Crystal record: Pb3HgZn3S7 (R3m)

This crystal was modelled from Cd3HgZn3S7 (R3m; itself made from CdS by substitution) by replacing Cd by Pb.

Structure relaxed by HSE06 in the program VASP. Relaxed separately: r2SCAN (VASP) and the machine-learned potential PET-OMat-S.

Computing times, on virtual CPUs of a shared Intel Xeon server
Method | k-points | One run
HSE06 (VASP) | 3×3×3 | 10 min on 16 CPUs
r2SCAN (VASP) | 8×8×8 | 8.9 min on 16 CPUs
OFR2 (VASP) | 8×8×8 | 3.8 min on 16 CPUs
PET-OMat-S | n/a | under 1 s on 1 CPU
One run is the wall time to compute the 14-atom cell from scratch, at fixed geometry with those k-points, plus any analysis of its bands, orbitals and charges, which differs between methods. Semilocal runs correct the energies, forces and stresses of HSE06 (VASP) for a coarse k-mesh, and a single run's time leaves them out.

A machine-learned potential finds that this structure, once disturbed, distorts and gains at least 40 meV per atom. Spin-orbit coupling is left out of the properties listed below, though the crystal holds Hg and Pb. The formation energy's elemental references include the S8 molecule. The HSE06 k-mesh is coarse, which can put its gap about 0.1 eV off.

data_Pb3HgZn3S7
_symmetry_space_group_name_H-M 'R3m'
_symmetry_Int_Tables_number 160
_cell_length_a 3.991
_cell_length_b 3.991
_cell_length_c 80.858
_cell_angle_alpha 90
_cell_angle_beta 90
_cell_angle_gamma 120
loop_
_atom_site_label
_atom_site_fract_x
_atom_site_fract_y
_atom_site_fract_z
S1 0 0 0.9753
S2 0 0 0.2505
S3 0 0 0.5391
S4 0 0 0.8139
S5 0 0 0.1093
S6 0 0 0.3842
S7 0 0 0.6795
Zn1 0 0 0.0061
Zn2 0 0 0.1399
Zn3 0 0 0.71
Pb1 0 0 0.2907
Pb2 0 0 0.8545
Pb3 0 0 0.4247
Hg1 0 0 0.5724

At 0 K, PET-OMat-S finds a vibration that is very soft or unstable.

Property | HSE06 | r2SCAN | PET-OMat-S
Band gap (eV) | 1.32 | 0.69 | n/a
Formation energy (eV/atom) | −0.518 | −0.571 | −0.464
Volume per atom (Å³) | 26.56 | 26.22 | 27.02
Harmonic-mean electron mass (m_e) | n/a | 0.873 | n/a
Harmonic-mean hole mass (m_e) | n/a | 0.46 | n/a

In HSE06 the gap is indirect; the valence edge is mainly S p. The hybrid RS-DDH in the program VASP has no result, as it needs a permittivity, and no sound one was reached.